Relaxed structures: SnGe2SiO8

In SnGe2SiO8, a fraction x of the Sn atoms was replaced by Zr. Every composition used one cell of 24 atoms with 2 of these sites, and the atoms and the lattice relaxed.

SnGe2SiO8 (Pm), relaxed in r2SCAN (VASP):
{"group": "Pm", "cell": {"a": 4.43, "b": 2.915, "c": 8.931, "beta": 90.67}, "sites": [["Ge", "1a", 0.0012, 0, 0.5067], ["Ge", "1b", 0.5, 0.5, 0.2617], ["O", "1a", 0.3047, 0, 0.3565], ["O", "1a", 0.3204, 0, 0.827], ["O", "1a", 0.6873, 0, 0.6504], ["O", "1a", 0.6885, 0, 0.1663], ["O", "1b", 0.2054, 0.5, 0.6021], ["O", "1b", 0.2124, 0.5, 0.1034], ["O", "1b", 0.7727, 0.5, 0.8837], ["O", "1b", 0.8113, 0.5, 0.4101], ["Si", "1b", 0.4989, 0.5, 0.739], ["Sn", "1a", 0.9972, 0, 0.9929]]}

ZrSnGe4Si2O16 (Cm), relaxed in PBEsol (VASP):
{"group": "Cm", "cell": {"a": 8.925, "b": 5.832, "c": 10.02, "beta": 116.0}, "sites": [["Ge", "2a", 0.2525, 0, 0.5068], ["Ge", "2a", 0.2534, 0.5, 0.5073], ["Ge", "4b", 0.381, 0.2482, 0.2639], ["O", "2a", 0.0243, 0, 0.357], ["O", "2a", 0.0263, 0.5, 0.3597], ["O", "2a", 0.2385, 0.5, 0.1664], ["O", "2a", 0.2388, 0, 0.1701], ["O", "2a", 0.2526, 0.5, 0.824], ["O", "2a", 0.2549, 0, 0.8257], ["O", "2a", 0.4808, 0, 0.6479], ["O", "2a", 0.4834, 0.5, 0.6492], ["O", "4b", 0.0574, 0.2477, 0.8817], ["O", "4b", 0.1996, 0.2501, 0.6021], ["O", "4b", 0.2976, 0.2503, 0.4099], ["O", "4b", 0.4446, 0.2484, 0.1054], ["Si", "4b", 0.1198, 0.2517, 0.7372], ["Sn", "2a", 0.4986, 0, 0.9912], ["Zr", "2a", 0.4961, 0.5, 0.9946]]}
